Relaxed structures: Pb7SnS8

In Pb7SnS8, one Pb atom in 14 (site 1 of 2) was replaced by Ag, In or Sb. All runs used one cell of 32 atoms, in which the atoms and the lattice relaxed.

Pb7SnS8 (I4/mmm), relaxed in r2SCAN:
{"group": "I4/mmm", "cell": {"a": 8.417, "c": 11.939}, "sites": [["Pb", "2a", 0, 0, 0], ["Pb", "4c", 0, 0.5, 0], ["Pb", "8f", 0.25, 0.25, 0.25], ["S", "4d", 0, 0.5, 0.25], ["S", "4e", 0, 0, 0.2526], ["S", "8h", 0.2473, 0.2473, 0.5], ["Sn", "2b", 0, 0, 0.5]]}

Pb7SnS8 (I4/mmm), relaxed in PBEsol:
{"group": "I4/mmm", "cell": {"a": 8.31, "c": 11.795}, "sites": [["Pb", "2a", 0, 0, 0], ["Pb", "4c", 0, 0.5, 0], ["Pb", "8f", 0.25, 0.25, 0.25], ["S", "4d", 0, 0.5, 0.25], ["S", "4e", 0, 0, 0.253], ["S", "8h", 0.2469, 0.2469, 0.5], ["Sn", "2b", 0, 0, 0.5]]}

Pb7SnS8 (I4/mmm), relaxed in r2SCAN+rVV10:
{"group": "I4/mmm", "cell": {"a": 8.371, "c": 11.874}, "sites": [["Pb", "2a", 0, 0, 0], ["Pb", "4c", 0, 0.5, 0], ["Pb", "8f", 0.25, 0.25, 0.25], ["S", "4d", 0, 0.5, 0.25], ["S", "4e", 0, 0, 0.2527], ["S", "8h", 0.2472, 0.2472, 0.5], ["Sn", "2b", 0, 0, 0.5]]}

Ag substituting for Pb (site 1 of 2) in Pb7SnS8 (I4/mmm), 1 in 14, relaxed in r2SCAN:
{"group": "C2/m", "cell": {"a": 11.85, "b": 11.788, "c": 11.895, "beta": 90.25}, "sites": [["Ag", "2d", 0, 0.5, 0.5], ["Pb", "2a", 0, 0, 0], ["Pb", "2b", 0, 0.5, 0], ["Pb", "2c", 0, 0, 0.5], ["Pb", "4e", 0.25, 0.25, 0], ["Pb", "4f", 0.25, 0.25, 0.5], ["Pb", "4i", 0.2482, 0, 0.2496], ["Pb", "8j", 0.0005, 0.2507, 0.7454], ["S", "4g", 0, 0.2498, 0], ["S", "4h", 0, 0.2564, 0.5], ["S", "4i", 0.0099, 0, 0.2511], ["S", "4i", 0.0151, 0.5, 0.2554], ["S", "4i", 0.2444, 0.5, 0.4843], ["S", "4i", 0.2495, 0.5, 0.9884], ["S", "8j", 0.2499, 0.2547, 0.2506], ["Sn", "4i", 0.2385, 0.5, 0.2624]]}

Ag substituting for Pb (site 1 of 2) in Pb7SnS8 (I4/mmm), 1 in 14, relaxed in PBEsol:
{"group": "C2/m", "cell": {"a": 11.643, "b": 11.652, "c": 11.728, "beta": 90.12}, "sites": [["Ag", "2a", 0, 0, 0], ["Pb", "2b", 0, 0.5, 0], ["Pb", "2c", 0, 0, 0.5], ["Pb", "2d", 0, 0.5, 0.5], ["Pb", "4e", 0.25, 0.25, 0], ["Pb", "4f", 0.25, 0.25, 0.5], ["Pb", "4i", 0.2491, 0, 0.2474], ["Pb", "8j", 0.0002, 0.2483, 0.2457], ["S", "4g", 0, 0.2417, 0], ["S", "4h", 0, 0.2501, 0.5], ["S", "4i", 0.0011, 0.5, 0.7503], ["S", "4i", 0.0084, 0, 0.7558], ["S", "4i", 0.2413, 0, 0.9918], ["S", "4i", 0.2499, 0, 0.4977], ["S", "8j", 0.2498, 0.2458, 0.7502], ["Sn", "4i", 0.244, 0, 0.7582]]}

Ag substituting for Pb (site 1 of 2) in Pb7SnS8 (I4/mmm), 1 in 14, relaxed in r2SCAN+rVV10:
{"group": "C2/m", "cell": {"a": 11.769, "b": 11.732, "c": 11.808, "beta": 90.2}, "sites": [["Ag", "2d", 0, 0.5, 0.5], ["Pb", "2a", 0, 0, 0], ["Pb", "2b", 0, 0.5, 0], ["Pb", "2c", 0, 0, 0.5], ["Pb", "4e", 0.25, 0.25, 0], ["Pb", "4f", 0.25, 0.25, 0.5], ["Pb", "4i", 0.2492, 0, 0.251], ["Pb", "8j", 0.0005, 0.2509, 0.7456], ["S", "4g", 0, 0.2498, 0], ["S", "4h", 0, 0.2566, 0.5], ["S", "4i", 0.0076, 0, 0.2509], ["S", "4i", 0.0138, 0.5, 0.2558], ["S", "4i", 0.2439, 0.5, 0.4861], ["S", "4i", 0.2496, 0.5, 0.991], ["S", "8j", 0.2499, 0.2546, 0.2504], ["Sn", "4i", 0.2402, 0.5, 0.2606]]}

In substituting for Pb (site 1 of 2) in Pb7SnS8 (I4/mmm), 1 in 14, relaxed in r2SCAN:
{"group": "C2/m", "cell": {"a": 11.89, "b": 11.867, "c": 11.898, "beta": 90.04}, "sites": [["In", "2d", 0, 0.5, 0.5], ["Pb", "2a", 0, 0, 0], ["Pb", "2b", 0, 0.5, 0], ["Pb", "2c", 0, 0, 0.5], ["Pb", "4e", 0.25, 0.25, 0], ["Pb", "4f", 0.25, 0.25, 0.5], ["Pb", "4i", 0.2472, 0.5, 0.7514], ["Pb", "8j", 0.0003, 0.2518, 0.251], ["S", "4g", 0, 0.2503, 0], ["S", "4h", 0, 0.2554, 0.5], ["S", "4i", 0.0062, 0.5, 0.7427], ["S", "4i", 0.0119, 0, 0.7487], ["S", "4i", 0.246, 0.5, 0.4896], ["S", "4i", 0.2499, 0, 0.0065], ["S", "8j", 0.2491, 0.2472, 0.7494], ["Sn", "4i", 0.2444, 0, 0.7438]]}

In substituting for Pb (site 1 of 2) in Pb7SnS8 (I4/mmm), 1 in 14, relaxed in PBEsol:
{"group": "C2/m", "cell": {"a": 11.722, "b": 11.72, "c": 11.734, "beta": 90.18}, "sites": [["In", "2b", 0, 0.5, 0], ["Pb", "2a", 0, 0, 0], ["Pb", "2c", 0, 0, 0.5], ["Pb", "2d", 0, 0.5, 0.5], ["Pb", "4e", 0.25, 0.25, 0], ["Pb", "4f", 0.25, 0.25, 0.5], ["Pb", "4i", 0.2499, 0, 0.2493], ["Pb", "8j", 0.0002, 0.2501, 0.7507], ["S", "4g", 0, 0.2567, 0], ["S", "4h", 0, 0.2502, 0.5], ["S", "4i", 0.0022, 0.5, 0.2399], ["S", "4i", 0.0037, 0, 0.7516], ["S", "4i", 0.2437, 0.5, 0.003], ["S", "4i", 0.2498, 0.5, 0.4971], ["S", "8j", 0.2499, 0.2532, 0.2498], ["Sn", "4i", 0.2499, 0, 0.7511]]}

In substituting for Pb (site 1 of 2) in Pb7SnS8 (I4/mmm), 1 in 14, relaxed in r2SCAN+rVV10:
{"group": "C2/m", "cell": {"a": 11.806, "b": 11.801, "c": 11.827, "beta": 90.0}, "sites": [["In", "2d", 0, 0.5, 0.5], ["Pb", "2a", 0, 0, 0], ["Pb", "2b", 0, 0.5, 0], ["Pb", "2c", 0, 0, 0.5], ["Pb", "4e", 0.25, 0.25, 0], ["Pb", "4f", 0.25, 0.25, 0.5], ["Pb", "4i", 0.2493, 0.5, 0.7506], ["Pb", "8j", 0, 0.2507, 0.7491], ["S", "4g", 0, 0.2502, 0], ["S", "4h", 0, 0.2556, 0.5], ["S", "4i", 0.0001, 0.5, 0.2572], ["S", "4i", 0.0057, 0, 0.7488], ["S", "4i", 0.2451, 0.5, 0.4914], ["S", "4i", 0.2499, 0.5, 0.9962], ["S", "8j", 0.25, 0.247, 0.7496], ["Sn", "4i", 0.2491, 0, 0.7453]]}

Sb substituting for Pb (site 1 of 2) in Pb7SnS8 (I4/mmm), 1 in 14, relaxed in r2SCAN:
32
Lattice="0.0058 -5.9774 -5.9865 0.0168 -5.9675 5.9766 -11.9829 0.0227 -0.011" pbc="T T T"
Pb -5.943 -8.913 -3.02
S -9.014 -8.644 -2.957
Pb -2.994 -5.968 -3.014
Pb -5.982 -3.001 -2.984
S -5.762 -6 -2.87
Sb -9.067 -6.095 -2.835
S -11.641 -5.969 -2.831
S -8.828 -5.941 -0.325
S -6.019 -9.132 -0.065
Pb -5.919 -5.935 -0.074
S -2.77 -5.918 -0.074
S -5.908 -3.124 -0.051
Pb -8.989 -2.904 -0.062
Pb -0.019 -11.916 -0.03
S -0.038 -9.101 -0.021
Pb -8.993 -9.009 0.035
Pb -2.983 -8.96 -0.012
Sn -0.048 -5.867 -0.002
S -11.904 -3.155 -0.029
Pb -3.03 -2.959 -0.029
S -3.049 -8.935 2.959
Pb 0.005 -8.921 2.979
S -9.05 -8.785 3.001
Pb -9.018 -5.993 3.021
Pb -3.035 -5.973 2.993
S -3.018 -2.973 2.968
Pb -0.054 -3.021 3.027
S -0.092 -5.983 3.103
S -6.055 -5.987 3.163
S -9.163 -5.926 5.782
Sn -5.954 -5.864 5.875
S -3.212 -5.916 5.905

Sb substituting for Pb (site 1 of 2) in Pb7SnS8 (I4/mmm), 1 in 14, relaxed in PBEsol:
32
Lattice="-0.0093 -5.8595 -5.8595 0.0088 -5.8724 5.8723 -11.7829 -0.0005 -0.0181" pbc="T T T"
S -3.009 -5.861 -5.855
S -8.849 -8.585 -2.94
S -11.715 -5.878 -2.905
Sb -8.849 -5.926 -2.877
S -5.998 -5.875 -2.925
Pb -2.96 -5.879 -2.926
Pb -5.89 -2.946 -2.943
S -2.956 -2.949 -2.942
Pb -0.022 -2.942 -2.93
S -8.85 -5.865 -0.218
Pb -8.841 -8.826 0.016
S -5.895 -8.809 -0.006
Pb -2.956 -8.815 0.008
S -0.007 -8.734 0.009
Pb -5.88 -5.88 -0.01
S -2.891 -5.868 0.006
Sn -0.048 -5.893 -0.003
Pb -8.846 -2.923 -0.027
S -5.897 -2.874 -0.013
Pb -2.949 -2.938 -0.006
S -0.008 -2.938 0.003
Sn -5.885 -0.023 -0.028
Pb -0.018 -0.015 -0.002
S -8.839 -8.799 2.924
S -11.769 -5.881 2.892
Pb -2.941 -5.89 2.946
S -2.948 -2.952 2.924
Pb -5.869 -2.943 2.926
Pb -0.026 -2.948 2.931
Pb -8.835 -5.914 2.962
S -5.899 -5.879 3.008
S -8.815 -5.871 5.852

Sb substituting for Pb (site 1 of 2) in Pb7SnS8 (I4/mmm), 1 in 14, relaxed in r2SCAN+rVV10:
32
Lattice="-0.0053 -5.929 -5.9348 0.0192 -5.9229 5.9288 -11.885 0.014 -0.0245" pbc="T T T"
Pb -5.916 -8.857 -3.001
S -8.931 -8.597 -2.964
Pb -2.979 -5.926 -2.987
Pb -5.957 -2.985 -2.977
Sb -8.985 -6.026 -2.852
S -11.611 -5.926 -2.879
S -5.795 -5.947 -2.873
S -8.823 -5.903 -0.312
Pb -5.895 -5.903 -0.056
Pb -8.907 -2.898 -0.058
Pb -0.014 -11.831 -0.023
S -5.954 -9.034 -0.044
S -0.019 -8.994 -0.017
Pb -8.925 -8.928 0.024
Pb -2.968 -8.892 -0.007
S -2.814 -5.903 -0.029
Sn -0.061 -5.846 0.009
S -11.865 -3.112 -0.039
S -5.917 -3.058 -0.036
Pb -2.999 -2.94 -0.024
S -3.001 -8.877 2.946
Pb -0.01 -8.87 2.948
S -2.978 -2.955 2.949
S -8.95 -8.756 2.957
Pb -8.936 -5.942 2.969
Pb -3.005 -5.932 2.965
S -0.044 -5.933 3.015
Pb -0.045 -2.986 2.981
S -5.971 -5.937 3.117
S -9.003 -5.893 5.753
Sn -5.907 -5.851 5.848
S -3.111 -5.901 5.899
